Relaxed structures: Ta3As5

In Ta3As5, every As atom was replaced by Al or Si. Each began in the structure of Ta3As5, and the atoms and the lattice relaxed within its symmetry.

Ta3Si5 (Pmmm), unstable to distortion according to a learned potential, relaxed in r2SCAN (VASP):
{"group": "Pmmm", "cell": {"a": 3.512, "b": 3.534, "c": 9.823}, "sites": [["Si", "1a", 0, 0, 0], ["Si", "1c", 0, 0, 0.5], ["Si", "1h", 0.5, 0.5, 0.5], ["Si", "2s", 0.5, 0, 0.2047], ["Ta", "1f", 0.5, 0.5, 0], ["Ta", "2r", 0, 0.5, 0.2832]]}

Ta3Si5 (Pmmm), held on the lattice of Ta3As5, relaxed in r2SCAN (VASP):
{"group": "Pmmm", "cell": {"a": 3.266, "b": 4.468, "c": 9.348}, "sites": [["Si", "1a", 0, 0, 0], ["Si", "1c", 0, 0, 0.5], ["Si", "1h", 0.5, 0.5, 0.5], ["Si", "2r", 0, 0.5, 0.2221], ["Ta", "1f", 0.5, 0.5, 0], ["Ta", "2s", 0.5, 0, 0.271]]}

Ta3Si5 (Pmmm), held on the lattice of Ta3As5, relaxed in PBE (GPAW):
{"group": "Pmmm", "cell": {"a": 3.277, "b": 4.498, "c": 9.377}, "sites": [["Si", "1a", 0, 0, 0], ["Si", "1c", 0, 0, 0.5], ["Si", "1h", 0.5, 0.5, 0.5], ["Si", "2r", 0, 0.5, 0.225], ["Ta", "1f", 0.5, 0.5, 0], ["Ta", "2s", 0.5, 0, 0.2688]]}
